Relaxed structures from a DFT study of interstitial W in Dy2O3 (Ia-3)

They can include metastable forms and reference structures, such as a clean host or a free molecule. Learned potentials proposed many of the starting structures, and made any amorphous part.

A periodic cell (Dy64O96W, charge +5, atomic moments summing to 0.9 μB), relaxed in r2SCAN:
161
Lattice="-10.5989 -10.5989 0 -10.5989 0 -10.5989 0 -10.5989 -10.5989" pbc="T T T"
O -12.341 -12.049 -19.905
O -14.585 -13.895 -19.753
O -17.249 -16.892 -19.73
W -13.249 -13.249 -18.548
Dy -10.566 -7.938 -18.19
O -14.455 -11.898 -17.63
O -17.266 -14.918 -17.374
O -9.249 -9.606 -17.367
O -16.952 -19.676 -17.284
O -14.82 -17.399 -17.265
O -11.912 -12.603 -17.344
O -14.156 -14.448 -17.191
O -19.706 -17.295 -16.944
O -12.093 -9.278 -16.894
Dy -15.938 -15.978 -15.853
Dy -18.579 -13.619 -15.854
Dy -7.938 -8.298 -15.902
Dy -13.222 -18.251 -15.849
Dy -10.546 -10.541 -15.796
Dy -13.314 -12.99 -15.549
O -14.418 -19.817 -14.862
O -17.379 -17.265 -14.879
O -9.114 -11.968 -14.85
O -14.428 -9.243 -14.892
O -12.121 -14.569 -14.786
O -11.633 -17.394 -14.525
O -16.894 -14.423 -14.543
O -14.94 -12.059 -14.508
O -9.575 -9.116 -14.526
O -11.64 -6.805 -14.514
O -14.527 -16.946 -14.406
O -19.806 -14.867 -14.41
O -9.231 -14.852 -14.403
O -11.993 -11.674 -14.425
O -6.685 -9.543 -14.405
Dy -15.907 -18.562 -13.582
Dy -10.567 -13.271 -13.552
Dy -2.979 -10.567 -13.304
Dy -12.88 -5.345 -13.279
Dy -18.196 -15.898 -13.24
Dy -12.919 -15.93 -13.193
Dy -13.617 -10.553 -13.218
Dy -8.277 -10.597 -13.229
Dy -10.59 -18.534 -12.916
Dy -15.923 -13.247 -12.872
Dy -5.331 -13.227 -12.945
Dy -10.601 -7.956 -12.893
O -11.97 -20.15 -12.091
O -9.213 -16.954 -12.092
O -14.532 -14.839 -12.103
O -17.29 -11.63 -12.088
O -6.667 -11.645 -12.095
O -11.985 -9.543 -12.111
O -9.23 -6.324 -12.079
O -11.635 -14.414 -11.955
O -20.202 -12.074 -11.955
O -9.562 -12.086 -11.98
O -14.857 -9.094 -11.983
O -4.265 -9.104 -11.973
O -6.356 -6.792 -11.984
O -11.557 -3.84 -11.989
O -17.415 -14.512 -11.654
O -14.41 -11.957 -11.654
O -3.777 -11.928 -11.712
O -9.104 -9.218 -11.656
O -12.08 -17.279 -11.636
O -6.784 -14.529 -11.647
O -12.069 -6.656 -11.605
Dy -7.96 -18.199 -10.595
Dy -15.895 -15.887 -10.599
Dy -10.599 -15.895 -10.587
Dy -13.242 -13.579 -10.59
Dy -18.517 -12.878 -10.644
Dy -7.998 -12.919 -10.621
Dy -15.896 -10.59 -10.592
Dy -10.613 -10.6 -10.596
Dy -5.323 -10.585 -10.623
Dy -13.244 -8.301 -10.612
Dy -2.676 -8.246 -10.648
Dy -7.935 -7.617 -10.607
Dy -10.522 -5.351 -10.639
O -17.39 -9.202 -9.554
O -6.795 -9.229 -9.566
O -3.817 -6.658 -9.566
O -14.405 -6.62 -9.604
O -9.096 -14.533 -9.542
O -12.101 -11.961 -9.549
O -9.08 -3.941 -9.545
O -9.545 -17.42 -9.213
O -14.852 -14.4 -9.236
O -16.959 -12.084 -9.236
O -6.413 -12.104 -9.249
O -11.654 -9.093 -9.232
O -1.078 -9.098 -9.232
O -9.55 -6.793 -9.225
O -11.962 -14.852 -9.096
O -9.245 -11.634 -9.117
O -14.533 -9.518 -9.106
O -3.971 -9.496 -9.103
O -6.676 -6.341 -9.116
O -9.231 -0.98 -9.124
O -12.043 -4 -8.867
Dy -10.606 -13.241 -8.278
Dy -15.931 -7.96 -8.307
Dy -5.328 -7.9 -8.282
Dy -10.26 -2.664 -8.276
Dy -8.316 -15.919 -7.952
Dy -7.657 -10.55 -7.978
Dy -2.392 -10.295 -7.973
Dy -2.981 -5.297 -7.957
Dy -18.181 -10.578 -7.946
Dy -12.918 -10.601 -7.941
Dy -13.507 -5.603 -7.926
Dy -8.242 -5.348 -7.921
Dy -5.638 -13.234 -7.622
Dy -10.571 -7.999 -7.616
Dy -5.292 -2.657 -7.62
O -14.536 -11.645 -6.803
O -9.223 -9.557 -6.782
O -11.927 -6.402 -6.795
O -1.365 -6.38 -6.793
O -6.653 -4.264 -6.782
O -9.538 -14.414 -6.663
O -11.645 -12.097 -6.662
O -6.349 -9.105 -6.674
O -4.245 -6.805 -6.666
O -9.485 -3.794 -6.65
O -6.819 -11.957 -6.354
O -6.802 -1.365 -6.356
O -12.082 -9.24 -6.333
O -9.103 -6.669 -6.333
O -3.797 -3.937 -6.349
Dy -13.255 -12.918 -5.309
Dy -15.898 -10.602 -5.312
Dy -10.602 -10.611 -5.299
Dy -5.376 -10.548 -5.26
Dy -7.964 -8.282 -5.291
Dy -2.654 -7.597 -5.287
Dy -10.575 -5.314 -5.276
Dy -5.286 -5.298 -5.303
Dy -0.002 -5.309 -5.306
Dy -7.9 -2.979 -5.278
O -9.082 -11.985 -4.245
O -6.795 -6.68 -4.242
O -1.489 -3.941 -4.245
O -9.543 -9.107 -3.915
O -6.337 -3.812 -3.919
O -4.263 -1.484 -3.944
O -11.965 -11.658 -3.796
O -6.668 -9.574 -3.82
O -3.913 -6.356 -3.788
Dy -10.575 -13.251 -3.026
Dy -5.297 -7.942 -3.006
Dy -8.302 -10.599 -2.658
Dy -7.621 -5.301 -2.67
O -3.906 -4.224 -1.473
O -6.324 -6.782 -1.373
O -9.118 -9.232 -1.02
Dy -2.585 -2.908 -0.35
Dy -5.352 -5.357 -0.102
Dy -10.559 -10.52 -0.045

A periodic cell (Dy32O48W, charge +4, atomic moments summing to 1.9 μB), relaxed in r2SCAN:
81
Lattice="0 0 -10.5989 0 10.5989 0 10.5989 0 0" pbc="T T T"
Dy 2.679 8.306 -10.598
O 3.795 1.381 -9.568
O 6.792 3.914 -9.567
O 9.081 9.203 -9.539
O 9.559 1.443 -9.251
O 1.404 6.532 -9.282
O 0.768 3.938 -9.205
O 3.986 4.159 -9.193
O 6.323 6.773 -9.236
O 4.256 9.103 -9.223
O 6.679 1.031 -9.135
O 1.393 9.611 -9.136
O 9.299 6.267 -8.976
Dy 5.337 2.579 -8.304
Dy 10.595 8.222 -8.286
Dy 3.028 0.002 -7.95
Dy 8.235 0.004 -7.95
W 0.097 5.305 -7.949
Dy 2.782 5.307 -7.946
Dy 7.431 5.303 -7.949
Dy 10.592 2.385 -7.611
Dy 5.341 8.028 -7.596
O 9.298 4.346 -6.922
O 1.394 0.997 -6.764
O 6.68 9.576 -6.763
O 4.255 1.503 -6.676
O 6.324 3.832 -6.666
O 3.99 6.452 -6.702
O 0.781 6.667 -6.694
O 1.401 4.073 -6.617
O 9.562 9.162 -6.649
O 9.079 1.403 -6.359
O 6.796 6.693 -6.333
O 3.797 9.226 -6.33
Dy 2.68 2.301 -5.299
Dy 7.872 2.949 -5.278
Dy 7.951 8.293 -5.281
Dy 5.284 10.59 -5.284
Dy 10.576 0.017 -5.232
Dy 5.346 5.35 -5.217
Dy 2.672 7.655 -5.234
Dy 0.036 5.237 -4.989
O 6.777 1.378 -4.264
O 3.76 3.971 -4.319
O 9.115 6.631 -4.238
O 1.473 9.237 -4.248
O 1.047 1.538 -3.944
O 9.478 3.745 -3.925
O 4.218 6.838 -3.9
O 6.333 9.098 -3.918
O 3.885 1.064 -3.833
O 6.635 4.237 -3.781
O 9.209 9.562 -3.79
O 1.379 6.376 -3.744
Dy 5.273 2.622 -2.998
Dy 10.568 8.005 -2.978
Dy 2.307 0.006 -2.65
Dy 7.58 0.003 -2.652
Dy 8.206 5.305 -2.651
Dy 3.024 5.302 -2.649
Dy 10.567 2.596 -2.322
Dy 5.273 7.985 -2.304
O 1.378 4.228 -1.555
O 9.207 1.044 -1.511
O 6.633 6.369 -1.518
O 3.885 9.545 -1.466
O 6.332 1.507 -1.383
O 4.219 3.766 -1.4
O 9.476 6.862 -1.375
O 1.049 9.068 -1.357
O 1.473 1.37 -1.052
O 9.114 3.975 -1.064
O 3.759 6.639 -0.985
O 6.775 9.23 -1.038
Dy 0.035 5.369 -0.311
Dy 2.673 2.954 -0.066
Dy 5.34 5.258 -0.084
Dy 10.576 10.592 -0.069
Dy 5.283 0.017 -0.015
Dy 7.949 2.313 -0.019
Dy 7.872 7.659 -0.023

A periodic cell (Dy64O96W, charge +6), relaxed in r2SCAN:
161
Lattice="-10.5989 -10.5989 0 -10.5989 0 -10.5989 0 -10.5989 -10.5989" pbc="T T T"
O -12.154 -12.047 -20.101
W -19.967 -19.966 -19.967
O -17.308 -16.983 -19.78
O -14.859 -14.427 -19.807
Dy -13.588 -15.917 -18.523
Dy -12.933 -10.658 -18.509
Dy -15.901 -13.248 -18.218
O -9.244 -9.487 -18.007
Dy -10.808 -7.732 -18.004
O -17.268 -14.891 -17.423
O -14.506 -11.654 -17.408
O -16.983 -19.78 -17.307
O -14.892 -17.422 -17.267
O -11.635 -12.086 -17.262
O -19.78 -17.307 -16.983
O -12.069 -9.189 -16.998
O -14.407 -14.536 -16.941
Dy -13.249 -18.218 -15.9
Dy -15.876 -15.875 -15.876
Dy -18.523 -13.587 -15.918
Dy -13.267 -12.943 -15.886
Dy -7.9 -8.241 -15.876
Dy -10.681 -10.649 -15.827
O -14.428 -19.807 -14.858
O -17.423 -17.267 -14.892
O -9.13 -11.959 -14.912
O -14.381 -9.235 -14.866
O -12.103 -14.529 -14.837
O -9.55 -9.082 -14.66
O -11.655 -17.408 -14.505
O -16.942 -14.406 -14.536
O -14.837 -12.102 -14.53
O -11.646 -6.787 -14.541
O -14.537 -16.941 -14.406
O -19.808 -14.858 -14.427
O -9.235 -14.866 -14.38
O -11.967 -11.625 -14.413
O -6.681 -9.521 -14.43
Dy -15.918 -18.523 -13.587
Dy -10.59 -13.254 -13.595
Dy -12.944 -15.885 -13.267
Dy -13.595 -10.59 -13.253
Dy -8.28 -10.602 -13.261
Dy -3.06 -10.587 -13.306
Dy -18.219 -15.9 -13.248
Dy -12.913 -5.296 -13.247
Dy -10.659 -18.509 -12.933
Dy -15.886 -13.267 -12.943
Dy -5.297 -13.246 -12.912
Dy -10.605 -7.944 -12.928
O -12.048 -20.1 -12.154
O -9.189 -16.997 -12.069
O -14.53 -14.836 -12.102
O -17.263 -11.635 -12.087
O -6.654 -11.64 -12.101
O -11.991 -9.54 -12.107
O -9.239 -6.336 -12.105
O -11.626 -14.413 -11.967
O -20.101 -12.154 -12.047
O -9.54 -12.107 -11.991
O -14.912 -9.129 -11.959
O -4.279 -9.072 -11.975
O -6.361 -6.774 -11.985
O -11.629 -3.72 -11.948
O -17.409 -14.505 -11.654
O -9.114 -9.234 -11.693
O -12.087 -17.262 -11.635
O -6.788 -14.541 -11.646
O -14.414 -11.967 -11.625
O -3.721 -11.948 -11.629
O -12.101 -6.654 -11.641
Dy -7.732 -18.003 -10.808
Dy -10.65 -15.827 -10.68
Dy -18.51 -12.932 -10.659
Dy -2.744 -8.257 -10.672
Dy -13.254 -13.594 -10.59
Dy -7.945 -12.927 -10.604
Dy -15.829 -10.68 -10.649
Dy -10.61 -10.609 -10.609
Dy -5.303 -10.614 -10.588
Dy -13.262 -8.279 -10.602
Dy -7.953 -7.624 -10.61
Dy -10.589 -5.303 -10.614
Dy -5.32 -5.303 -10.608
Dy -13.306 -3.059 -10.587
O -6.774 -9.241 -9.554
O -3.809 -6.666 -9.583
O -9.083 -14.66 -9.55
O -12.108 -11.991 -9.54
O -18.006 -9.245 -9.49
O -14.43 -6.68 -9.521
O -9.129 -3.809 -9.523
O -0.683 -9.309 -9.334
O -9.333 -0.683 -9.309
O -9.488 -18.006 -9.245
O -14.866 -14.38 -9.235
O -16.997 -12.069 -9.189
O -6.336 -12.105 -9.239
O -11.693 -9.114 -9.234
O -9.555 -6.774 -9.241
O -11.959 -14.912 -9.129
O -9.234 -11.693 -9.114
O -14.661 -9.55 -9.082
O -3.809 -9.522 -9.129
O -6.674 -6.347 -9.11
O -11.975 -4.278 -9.072
Dy -10.602 -13.261 -8.279
Dy -5.31 -7.951 -8.292
Dy -10.672 -2.744 -8.257
Dy -15.876 -7.9 -8.241
Dy -7.625 -10.609 -7.952
Dy -8.292 -5.31 -7.952
Dy -3.047 -5.274 -7.97
Dy -8.241 -15.875 -7.9
Dy -12.928 -10.604 -7.944
Dy -18.003 -10.807 -7.733
Dy -10.61 -7.952 -7.624
Dy -5.258 -2.712 -7.57
O -14.541 -11.646 -6.788
O -9.242 -9.554 -6.774
O -11.986 -6.36 -6.774
O -6.684 -4.265 -6.787
O -9.521 -14.429 -6.681
O -11.641 -12.1 -6.654
O -6.348 -9.11 -6.674
O -4.266 -6.787 -6.683
O -1.466 -6.2 -6.721
O -9.583 -3.809 -6.667
O -6.775 -11.985 -6.36
O -12.105 -9.238 -6.336
O -9.111 -6.674 -6.347
O -3.811 -3.916 -6.34
O -6.721 -1.465 -6.2
Dy -13.247 -12.912 -5.297
Dy -10.615 -10.588 -5.303
Dy -5.304 -10.607 -5.32
Dy -7.952 -8.292 -5.309
Dy -2.712 -7.57 -5.257
Dy -10.608 -5.319 -5.303
Dy -5.31 -5.309 -5.309
Dy -0.01 -5.245 -5.25
Dy -7.97 -3.047 -5.274
Dy -5.251 -0.009 -5.245
O -9.072 -11.975 -4.279
O -6.788 -6.683 -4.265
O -1.494 -3.921 -4.247
O -6.341 -3.81 -3.917
O -4.247 -1.494 -3.921
O -6.667 -9.582 -3.809
O -9.523 -9.129 -3.809
O -3.917 -6.34 -3.811
O -11.949 -11.628 -3.72
Dy -10.588 -13.305 -3.06
Dy -5.274 -7.969 -3.047
Dy -8.258 -10.671 -2.744
Dy -7.57 -5.257 -2.712
O -6.2 -6.72 -1.465
O -3.922 -4.246 -1.494
O -9.309 -9.334 -0.684
Dy -0.478 -0.477 -0.478
Dy -5.245 -5.25 -0.009

A periodic cell (Dy32O48W, charge +6), relaxed in r2SCAN:
81
Lattice="0 0 -10.5989 0 10.5989 0 10.5989 0 0" pbc="T T T"
Dy 5.319 0.034 -10.574
Dy 7.99 2.267 -10.581
Dy 2.695 2.946 -10.595
O 3.817 1.352 -9.515
O 6.908 3.877 -9.503
O 9.066 9.156 -9.485
O 9.594 1.413 -9.228
O 0.824 3.939 -9.17
O 4.066 4.18 -9.207
O 1.449 6.46 -9.158
O 6.204 6.639 -9.181
O 4.256 8.968 -9.171
O 6.688 1.018 -9.088
O 1.421 9.576 -9.136
Dy 3.611 6.147 -8.833
O 9.568 6.14 -8.82
Dy 5.35 2.6 -8.24
Dy 10.591 8.24 -8.244
Dy 8.261 0.02 -7.907
W 0.497 5.257 -7.858
Dy 7.549 5.294 -7.901
Dy 3.06 10.573 -7.901
Dy 0.018 2.325 -7.608
Dy 5.479 8.108 -7.463
O 9.56 4.442 -6.97
O 4.011 6.469 -6.765
O 1.437 0.998 -6.75
O 0.829 6.669 -6.653
O 6.765 9.627 -6.661
O 4.298 1.49 -6.639
O 6.438 3.837 -6.644
O 1.41 4.131 -6.648
O 9.6 9.17 -6.612
O 9.121 1.433 -6.341
O 6.857 6.693 -6.302
O 3.879 9.22 -6.278
Dy 2.724 2.327 -5.299
Dy 5.306 5.317 -5.261
Dy 0.021 0.016 -5.199
Dy 5.316 0.013 -5.229
Dy 7.896 2.928 -5.215
Dy 2.726 7.62 -5.233
Dy 8.005 8.301 -5.223
Dy 0.069 5.245 -4.889
O 3.746 3.984 -4.265
O 1.512 9.23 -4.253
O 6.813 1.381 -4.208
O 9.176 6.637 -4.205
O 1.08 1.569 -3.933
O 9.501 3.756 -3.895
O 6.373 9.095 -3.868
O 3.901 1.088 -3.837
O 6.628 4.249 -3.759
O 4.243 6.808 -3.837
O 9.246 9.573 -3.759
O 1.425 6.379 -3.685
Dy 5.284 2.609 -2.986
Dy 0.007 8.021 -2.955
Dy 2.321 0.05 -2.676
Dy 8.222 5.315 -2.673
Dy 7.617 0.012 -2.615
Dy 3.048 5.295 -2.573
Dy 0.004 2.597 -2.289
Dy 5.327 8.006 -2.311
O 9.239 1.046 -1.483
O 1.384 4.238 -1.486
O 6.667 6.394 -1.529
O 3.924 9.568 -1.486
O 4.225 3.718 -1.39
O 1.054 9.129 -1.388
O 6.344 1.514 -1.333
O 9.479 6.893 -1.307
O 9.085 3.98 -1.053
O 1.494 1.37 -1.014
O 6.798 9.233 -0.997
O 3.755 6.541 -0.628
Dy 10.569 5.342 -0.287
Dy 5.582 5.024 -0.223
Dy 2.682 8.458 -0.102
Dy 10.591 10.587 -0.058
Dy 7.833 7.671 -0.003

A periodic cell (Dy64O96W, charge +6), relaxed in r2SCAN:
161
Lattice="-10.5989 -10.5989 0 -10.5989 0 -10.5989 0 -10.5989 -10.5989" pbc="T T T"
O -12.096 -12.016 -20.135
O -14.714 -14.416 -19.807
O -17.253 -16.947 -19.698
Dy -13.634 -15.906 -18.539
Dy -12.954 -10.568 -18.519
Dy -15.888 -13.266 -18.191
Dy -10.614 -7.952 -18.218
O -17.253 -14.877 -17.365
O -14.509 -11.679 -17.359
O -9.238 -9.586 -17.408
O -16.936 -19.686 -17.269
O -14.734 -17.397 -17.268
O -11.629 -12.075 -17.252
O -19.729 -17.284 -16.954
O -14.381 -14.559 -16.924
O -12.123 -9.229 -16.944
Dy -15.902 -15.905 -15.871
Dy -18.548 -13.615 -15.893
Dy -13.249 -12.924 -15.884
Dy -15.89 -10.631 -15.898
Dy -10.614 -10.564 -15.87
Dy -5.321 -10.581 -15.862
Dy -7.969 -8.283 -15.914
Dy -13.309 -18.282 -15.824
Dy -10.549 -15.95 -15.536
O -14.399 -19.831 -14.85
O -17.408 -17.271 -14.86
O -12.044 -14.583 -14.856
O -9.105 -11.981 -14.877
O -14.424 -9.239 -14.839
O -11.68 -17.456 -14.53
O -14.858 -12.135 -14.504
O -9.557 -9.102 -14.531
O -11.695 -6.799 -14.526
O -14.539 -16.978 -14.363
O -19.839 -14.875 -14.359
O -9.19 -14.808 -14.377
O -16.953 -14.442 -14.445
O -11.985 -11.664 -14.394
O -6.692 -9.568 -14.413
Dy -15.935 -18.605 -13.618
Dy -10.607 -13.204 -13.557
Dy -18.215 -15.927 -13.268
Dy -8.291 -10.611 -13.252
Dy -12.988 -5.288 -13.322
Dy -12.914 -15.909 -13.233
Dy -13.602 -10.603 -13.249
Dy -2.999 -10.604 -13.247
Dy -10.631 -8 -12.955
Dy -10.593 -18.564 -12.881
Dy -15.876 -13.23 -12.912
Dy -5.336 -13.235 -12.926
O -14.524 -14.842 -12.154
O -11.964 -20.172 -12.106
O -9.253 -16.927 -12.117
O -17.299 -11.646 -12.119
O -6.686 -11.646 -12.094
O -11.994 -9.547 -12.105
O -9.23 -6.392 -12.096
O -11.697 -14.383 -11.963
O -20.184 -12.071 -12.016
O -9.546 -12.11 -11.977
O -14.878 -9.107 -11.966
O -4.266 -9.098 -11.973
O -6.402 -6.899 -12.027
O -11.678 -3.734 -11.96
O -12.133 -17.281 -11.658
O -12.109 -6.629 -11.67
O -6.784 -14.531 -11.625
O -14.43 -11.983 -11.629
O -3.82 -11.962 -11.647
O -9.13 -9.24 -11.642
O -17.48 -14.654 -11.319
Dy -15.621 -16.206 -10.876
Dy -10.635 -5.284 -10.923
Dy -18.551 -12.747 -10.745
Dy -13.33 -2.914 -10.681
Dy -10.608 -21.152 -10.645
Dy -7.946 -18.202 -10.589
Dy -10.626 -15.9 -10.579
Dy -13.279 -13.609 -10.59
Dy -7.959 -12.932 -10.586
Dy -10.616 -10.665 -10.642
Dy -15.881 -10.579 -10.598
Dy -5.337 -10.601 -10.607
Dy -2.628 -8.354 -10.598
Dy -13.268 -8.29 -10.62
Dy -7.931 -7.67 -10.645
Dy -15.893 -5.303 -10.599
O -12.144 -11.998 -9.559
O -9.143 -14.535 -9.544
O -17.388 -9.245 -9.55
O -6.828 -9.249 -9.549
O -14.38 -6.669 -9.54
O -3.737 -6.75 -9.546
O -11.63 -9.142 -9.267
O -6.577 -6.433 -9.257
O -9.564 -17.401 -9.239
O -15.187 -14.596 -9.225
O -16.98 -12.213 -9.218
O -6.33 -12.135 -9.225
O -1.046 -9.155 -9.228
O -9.747 -6.674 -9.2
O -9.128 -4.138 -9.195
O -9.188 -1.041 -9.168
O -12.06 -14.841 -9.11
O -9.255 -11.647 -9.098
O -14.521 -9.566 -9.125
O -3.946 -9.59 -9.101
Dy -6.93 -4.445 -8.902
O -11.6 -4.478 -8.85
Dy -10.618 -13.267 -8.275
Dy -15.895 -7.955 -8.291
Dy -5.288 -8.011 -8.279
Dy -10.624 -2.368 -8.287
Dy -7.59 -10.672 -7.955
Dy -12.913 -10.625 -7.977
Dy -8.296 -15.905 -7.945
Dy -18.195 -10.569 -7.931
W -10.066 -5.342 -7.895
Dy -3.018 -5.329 -7.932
Dy -10.603 -8.269 -7.639
Dy -5.162 -2.483 -7.51
O -11.62 -6.164 -7.012
O -9.182 -9.58 -6.775
O -1.402 -6.356 -6.795
O -6.647 -4.125 -6.822
O -9.557 -14.407 -6.653
O -11.643 -12.063 -6.667
O -14.475 -11.55 -6.739
O -6.333 -9.152 -6.678
O -4.306 -6.785 -6.68
O -9.176 -6.473 -6.671
O -9.766 -3.922 -6.692
O -12.084 -9.178 -6.375
O -3.796 -3.887 -6.358
O -6.775 -12.016 -6.335
O -6.76 -1.357 -6.334
Dy -13.227 -12.893 -5.269
Dy -10.593 -10.633 -5.27
Dy -7.871 -8.312 -5.312
Dy -2.679 -7.619 -5.309
Dy -5.32 -5.291 -5.323
Dy -0.017 -5.32 -5.311
Dy -7.899 -2.969 -5.277
O -9.11 -11.965 -4.269
O -6.864 -6.64 -4.303
O -1.504 -3.922 -4.244
O -9.543 -9.046 -3.966
O -6.699 -9.523 -3.852
O -6.37 -3.775 -3.947
O -4.255 -1.486 -3.921
O -11.967 -11.622 -3.804
O -3.985 -6.329 -3.824
Dy -10.605 -13.237 -3.033
Dy -5.307 -7.95 -2.992
Dy -8.308 -10.553 -2.707
Dy -7.586 -5.3 -2.604
O -3.943 -4.222 -1.503
O -6.337 -6.782 -1.373
O -9.105 -9.228 -1.058

A periodic cell (Dy32O48W, charge +5, atomic moments summing to 1 μB), relaxed in r2SCAN:
81
Lattice="0 0 -10.5989 0 10.5989 0 10.5989 0 0" pbc="T T T"
Dy 5.397 10.558 -10.564
Dy 10.236 5.258 -10.502
O 1.633 6.572 -9.653
O 6.863 3.904 -9.524
O 9.107 9.274 -9.535
O 3.924 1.346 -9.443
O 1.372 3.946 -9.403
O 9.645 1.553 -9.269
O 3.89 4.718 -9.292
O 6.382 6.774 -9.293
O 4.283 9.112 -9.22
O 6.729 1.062 -9.065
O 1.389 9.571 -9.136
O 9.229 6.44 -9.028
Dy 5.428 2.577 -8.221
Dy 10.584 8.04 -8.242
Dy 8.319 0.017 -7.915
Dy 7.632 5.33 -7.89
Dy 3.026 10.557 -7.878
Dy 0.007 2.601 -7.578
Dy 2.327 5.311 -7.622
Dy 5.34 7.947 -7.622
O 1.398 1.032 -6.801
O 9.259 4.249 -6.846
O 6.701 9.56 -6.81
O 4.293 1.49 -6.674
O 6.375 3.823 -6.663
O 3.975 6.333 -6.726
O 1.083 6.824 -6.711
O 9.579 9.119 -6.671
O 9.154 1.409 -6.356
O 1.477 3.893 -6.284
O 6.829 6.69 -6.349
O 3.857 9.213 -6.34
Dy 0.007 0.001 -5.285
Dy 5.332 -0.001 -5.315
Dy 2.67 2.254 -5.303
Dy 7.969 2.99 -5.301
Dy 5.408 5.322 -5.291
Dy 10.532 5.323 -5.317
Dy 2.668 7.681 -5.303
Dy 7.969 8.311 -5.302
O 3.866 3.894 -4.33
O 9.111 6.69 -4.257
O 1.484 9.216 -4.266
O 6.784 1.409 -4.248
O 1.045 1.494 -3.93
O 9.565 3.825 -3.943
O 1.367 6.332 -3.884
O 4.257 6.82 -3.899
O 6.358 9.116 -3.934
O 3.942 1.033 -3.804
O 6.679 4.248 -3.759
O 9.237 9.557 -3.794
Dy 5.328 2.603 -3.025
Dy 3.015 5.306 -2.987
Dy 0.003 7.944 -2.983
Dy 7.619 0.015 -2.692
Dy 8.306 5.331 -2.714
Dy 2.311 10.562 -2.726
Dy 10.515 2.585 -2.381
Dy 5.351 8.037 -2.367
O 6.703 6.436 -1.574
O 9.208 1.066 -1.541
O 3.949 9.57 -1.47
O 1.055 9.117 -1.387
O 6.289 1.55 -1.336
O 1.431 4.719 -1.33
O 9.549 6.778 -1.313
O 1.416 1.349 -1.156
O 3.955 3.936 -1.217
O 9.067 3.903 -1.083
O 6.828 9.273 -1.072
O 3.701 6.572 -0.962
Dy 5.689 5.261 -0.097
Dy 7.966 2.259 -0.004
Dy 2.673 2.519 -0.002
W 2.661 5.245 -0.015
Dy 7.968 7.717 -0.003
Dy 2.666 8.483 -0.004
Dy 10.538 10.56 -0.042

A periodic cell (Dy32O48W, charge +5, atomic moments summing to 0.9 μB), relaxed in r2SCAN:
81
Lattice="0 0 -10.5989 0 10.5989 0 10.5989 0 0" pbc="T T T"
Dy 7.897 2.37 -10.57
Dy 5.28 5.325 -10.561
Dy 7.931 7.585 -10.557
Dy 2.652 8.271 -10.558
Dy 2.692 3.036 -10.524
Dy 0.007 5.357 -10.516
Dy 0.085 10.583 -10.492
Dy 5.248 10.597 -10.535
O 6.804 3.928 -9.575
O 9.085 9.266 -9.586
O 3.793 1.393 -9.537
O 1.492 6.693 -9.492
O 9.513 1.507 -9.207
O 1.04 3.815 -9.177
O 6.324 6.801 -9.2
O 4.221 9.111 -9.193
O 6.672 1.065 -9.096
O 3.916 4.278 -9.086
O 9.207 6.357 -9.072
O 1.341 9.6 -9.04
Dy 5.272 2.669 -8.307
Dy 10.576 7.909 -8.312
Dy 3.044 0.029 -7.968
Dy 7.568 5.359 -7.972
Dy 8.251 10.561 -8.003
Dy 2.328 5.324 -7.924
Dy 0.038 2.705 -7.606
Dy 5.28 7.958 -7.608
O 1.429 1.094 -6.83
O 9.178 4.239 -6.761
O 3.909 6.39 -6.775
O 6.653 9.579 -6.77
O 6.195 3.928 -6.748
O 9.505 9.069 -6.722
O 4.297 1.522 -6.627
O 0.997 6.839 -6.609
O 1.483 3.952 -6.309
O 6.788 6.702 -6.322
O 3.759 9.268 -6.281
O 9.237 1.326 -5.981
Dy 0.405 10.197 -5.639
Dy 7.712 3.213 -5.451
Dy 2.71 2.351 -5.318
Dy 0.013 5.352 -5.338
Dy 5.238 5.371 -5.289
Dy 2.692 7.557 -5.252
Dy 7.908 8.281 -5.319
Dy 5.247 10.547 -5.302
O 7.273 1.352 -4.206
O 3.807 3.932 -4.221
O 9.097 6.674 -4.193
O 1.567 9.149 -4.157
W 9.367 1.269 -4.057
O 0.757 1.37 -3.978
O 9.518 3.306 -3.964
O 4.248 6.808 -3.886
O 6.34 9.111 -3.881
O 9.275 9.845 -3.929
O 3.926 1.087 -3.777
O 6.674 4.27 -3.843
O 1.337 6.29 -3.759
Dy 5.287 2.699 -2.922
Dy 0.035 7.885 -2.926
Dy 3.031 5.332 -2.613
Dy 8.239 5.323 -2.577
Dy 2.326 10.568 -2.577
Dy 7.403 10.413 -2.469
Dy 5.244 7.912 -2.251
O 9.223 1.17 -2.104
Dy 0.211 2.891 -2.119
O 6.675 6.316 -1.482
O 3.899 9.563 -1.465
O 6.361 1.434 -1.37
O 4.291 3.797 -1.355
O 1.474 4.409 -1.355
O 9.536 6.792 -1.346
O 1.018 9.125 -1.32
O 1.457 1.427 -1.044
O 9.183 3.916 -1.042
O 3.808 6.687 -1.003
O 6.691 9.146 -0.908
